Relaxed structures: Zn6SSe5

One point defect at a time was put into Zn6SSe5: Se vacancy (site 1 of 5); Zn vacancy (site 3 of 6); Zn interstitial. The perfect cell has 48 atoms. Its lattice was held, and the atoms relaxed.

A neutral Se vacancy (site 1 of 5) in Zn6SSe5 (P3m1), 48-atom cell, relaxed in PBEsol:
47
Lattice="7.8878 0 0 -3.9439 6.831 0 0 0 19.4445" pbc="T T T"
Zn 2 1.09 0.058
Zn 6.012 1.082 0.112
Zn 3.999 4.553 0.058
Se 0.069 4.513 2.426
Se 2.003 1.064 2.524
Se 4.024 4.563 2.524
Se 6.172 0.99 2.589
Zn -1.903 3.313 3.205
Zn 0.123 6.821 3.205
Zn 2.037 3.377 3.296
Zn -3.685 6.681 3.888
Se 2.094 3.344 5.721
Se -1.931 3.494 5.658
Se -0.048 6.755 5.658
Zn 1.622 0.793 6.207
Zn 4.067 5.029 6.207
Zn 0.132 4.477 6.526
Zn 5.364 1.456 6.702
Se 1.861 1.136 8.766
Se 3.889 4.65 8.766
Se 5.829 1.188 9.014
Se -0.04 4.576 8.953
Zn 1.962 3.421 9.7
Zn 3.808 0.033 9.77
Zn 7.871 0.009 9.806
Zn 5.819 3.515 9.77
S 3.891 0.016 12.11
S 7.846 0.023 12.127
S 1.957 3.423 12.064
S 5.874 3.452 12.11
Zn 1.939 1.164 12.834
Zn 5.863 1.168 12.812
Zn -0.018 4.563 12.816
Zn 3.905 4.568 12.834
Se 1.983 1.138 15.296
Se 5.915 1.138 15.279
Se 0.01 4.548 15.298
Se 3.949 4.544 15.296
Zn -3.939 6.828 16.133
Zn -1.964 3.403 16.176
Zn 1.984 3.408 16.179
Zn 0.014 6.829 16.176
Se -1.937 3.362 18.64
Se 2.035 3.378 18.633
Se -3.892 6.8 18.586
Se 0.063 6.826 18.64
Zn 0.048 4.526 19.436

A neutral Zn vacancy (site 3 of 6) in Zn6SSe5 (P3m1), 48-atom cell, spin-polarized, relaxed in PBEsol:
{"group": "P3m1", "cell": {"a": 7.888, "c": 19.444}, "sites": [["S", "1a", 0, 0, 0.6209], ["S", "3d", 0.5008, 0.0015, 0.6252], ["Se", "1a", 0, 0, 0.2944], ["Se", "1a", 0, 0, 0.9558], ["Se", "1b", "1/3", "2/3", 0.125], ["Se", "1b", "1/3", "2/3", 0.4633], ["Se", "1b", "1/3", "2/3", 0.7857], ["Se", "3d", 0, 0.5, 0.9557], ["Se", "3d", 0.3192, 0.1596, 0.4642], ["Se", "3d", 0.3333, 0.1667, 0.1252], ["Se", "3d", 0.3334, 0.1667, 0.7864], ["Se", "3d", 0.5003, 0.0006, 0.2945], ["Zn", "1a", 0, 0, 0.1694], ["Zn", "1a", 0, 0, 0.8293], ["Zn", "1b", "1/3", "2/3", 0.3386], ["Zn", "1b", "1/3", "2/3", 0.6577], ["Zn", "1b", "1/3", "2/3", 0.9992], ["Zn", "3d", 0.0002, 0.5001, 0.1692], ["Zn", "3d", 0.321, 0.1605, 0.6583], ["Zn", "3d", 0.3333, 0.1667, 0.9993], ["Zn", "3d", 0.3343, 0.1671, 0.3413], ["Zn", "3d", 0.5001, 0.0001, 0.8292], ["Zn", "3d", 0.5036, 0.0073, 0.5054]]}

A neutral Zn interstitial in Zn6SSe5 (P3m1), 48-atom cell, spin-polarized, relaxed in PBEsol:
{"group": "P3m1", "cell": {"a": 7.888, "c": 19.444}, "sites": [["S", "1b", "1/3", "2/3", 0.6203], ["S", "3d", 0.3338, 0.1669, 0.6225], ["Se", "1b", "1/3", "2/3", 0.2919], ["Se", "1b", "1/3", "2/3", 0.9524], ["Se", "1c", "2/3", "1/3", 0.133], ["Se", "1c", "2/3", "1/3", 0.4594], ["Se", "1c", "2/3", "1/3", 0.7838], ["Se", "3d", 0.1663, 0.3326, 0.4602], ["Se", "3d", 0.1668, 0.3336, 0.1229], ["Se", "3d", 0.1692, 0.3383, 0.781], ["Se", "3d", 0.3317, 0.1659, 0.293], ["Se", "3d", 0.347, 0.1735, 0.9561], ["Zn", "1a", 0, 0, 0.8918], ["Zn", "1b", "1/3", "2/3", 0.1669], ["Zn", "1b", "1/3", "2/3", 0.5017], ["Zn", "1b", "1/3", "2/3", 0.8266], ["Zn", "1c", "2/3", "1/3", 0.0109], ["Zn", "1c", "2/3", "1/3", 0.3342], ["Zn", "1c", "2/3", "1/3", 0.6573], ["Zn", "3d", 0.1669, 0.3339, 0.3355], ["Zn", "3d", 0.1673, 0.3346, 0.9977], ["Zn", "3d", 0.1677, 0.3353, 0.6551], ["Zn", "3d", 0.3274, 0.1637, 0.1684], ["Zn", "3d", 0.3333, 0.1667, 0.8256], ["Zn", "3d", 0.3344, 0.1672, 0.5033]]}
